Crystal record: Nb9Ni4Ga (I4/mcm)

The starting structure is that of Nb9Co4Ge (I4/mcm), with Co replaced by Ni, and Ge replaced by Ga.

VASP relaxed the atoms and the lattice in PBE, with PBE PAW potentials (Ni_pv, Ga_d, Nb_pv), a 520 eV cutoff, Gaussian smearing of 0.1 eV and 6×6×6 k-points along the computed cell's own vectors. The spins are collinear and spin–orbit coupling is left out, so no moment has an orbital part. An atom's moment is the part within a sphere round it, so the atoms' moments needn't add up to the cell's.

Computing times, on virtual CPUs of a shared Intel Xeon server
Method | k-points | Work | Runs | Total CPU time
PBE (VASP) | 6×6×6 | 1 cell of 28 atoms, relaxed | 4 | 18 h
A total includes any relaxation, mostly from another method's geometry, and further runs for band edges, spin states, other properties or references, whose cells and meshes can differ.

The PBE formation energy is against the pure elements, each relaxed by the same method, and has no fitted corrections. In a test on known compounds, such values lay typically 0.05 eV per atom from measured enthalpies, and over 0.18 in one case of ten. It doesn't show whether the crystal is stable against other compounds.

The crystal is tetragonal (I4/mcm). Its 28-atom cell in extended XYZ format, in Å:
28
Lattice="0 0 -5.0536 6.6313 -6.6313 -2.5268 -6.6313 -6.6313 2.5268" pbc="T T T"
Ni -1.73 -8.361 -2.527
Ni 1.73 -8.361 -5.054
Ni 3.316 -3.316 -3.79
Ni -1.73 -4.901 0
Ni 1.73 -4.901 -2.527
Ni 3.316 -3.316 -1.263
Ni -3.316 -3.316 1.263
Ni -3.316 -3.316 -1.263
Ga 0 0 -3.79
Ga 0 0 -1.263
Nb -2.748 -5.718 -2.527
Nb -4.441 -5.49 0
Nb 4.441 -5.49 -2.527
Nb 1.141 -11.072 -5.054
Nb -1.141 -2.19 0
Nb -0.914 -9.379 0
Nb -4.441 -7.772 -2.527
Nb -1.141 -11.072 -2.527
Nb -0.914 -3.883 -2.527
Nb 2.748 -7.545 -2.527
Nb 4.441 -7.772 -5.054
Nb 2.748 -5.718 -5.054
Nb 0.914 -3.883 -5.054
Nb 0 -6.631 -3.79
Nb 0.914 -9.379 -2.527
Nb 0 -6.631 -1.263
Nb 1.141 -2.19 -2.527
Nb -2.748 -7.545 0

Spin moments in μB, in the same order of atoms:
PBE: 0.00 0.00 0.00 0.00 0.00 0.00 0.00 0.00 0.00 0.00 0.00 0.00 0.00 0.00 0.00 0.00 0.00 0.00 0.00 0.00 0.00 0.00 0.00 0.00 0.00 0.00 0.00 0.00

Property | Method and value
Net spin moment of the 28-atom cell | PBE gives 0.00 μB
Formation energy | PBE gives −0.195 eV/atom
Volume | PBE gives 15.87 Å³ per atom

In PBE the state given has no atom with a moment of 0.1 μB or more, and no gap or one of under 0.1 eV. Its spins started with sizes of 1.5 μB on Ni. The crystal was first relaxed from a start with parallel spins, and two other patterns of signs were then tried at that geometry. Both ended with much the same moments as the first. An order that wasn't tried may lie lower. The relaxation kept the symmetry of the atoms and their starting spins. Any distortions of under 0.02 Å were then averaged out.